Relaxed structures: ErPtSb

The Sb and Er atoms of ErPtSb were arranged in different patterns on the sites that they share. All patterns used one cell of 12 atoms with 8 of these sites, and the atoms and the lattice relaxed.

ErPtSb (F-43m), spin-polarized, relaxed in PBEsol (VASP):
{"group": "F-43m", "cell": {"a": 6.521}, "sites": [["Er", "4a", 0, 0, 0], ["Pt", "4c", 0.25, 0.25, 0.25], ["Sb", "4b", 0, 0, 0.5]]}

ErPtSb (F-43m), spin-polarized, relaxed in r2SCAN (VASP):
{"group": "F-43m", "cell": {"a": 6.549}, "sites": [["Er", "4a", 0, 0, 0], ["Pt", "4c", 0.25, 0.25, 0.25], ["Sb", "4b", 0, 0, 0.5]]}

ErPtSb (P42/mmc), spin-polarized, relaxed in PBEsol (VASP):
{"group": "P4_2/mmc", "cell": {"a": 4.515, "c": 7.03}, "sites": [["Er", "2f", 0.5, 0.5, 0.25], ["Pt", "2c", 0, 0.5, 0], ["Sb", "2e", 0, 0, 0.25]]}
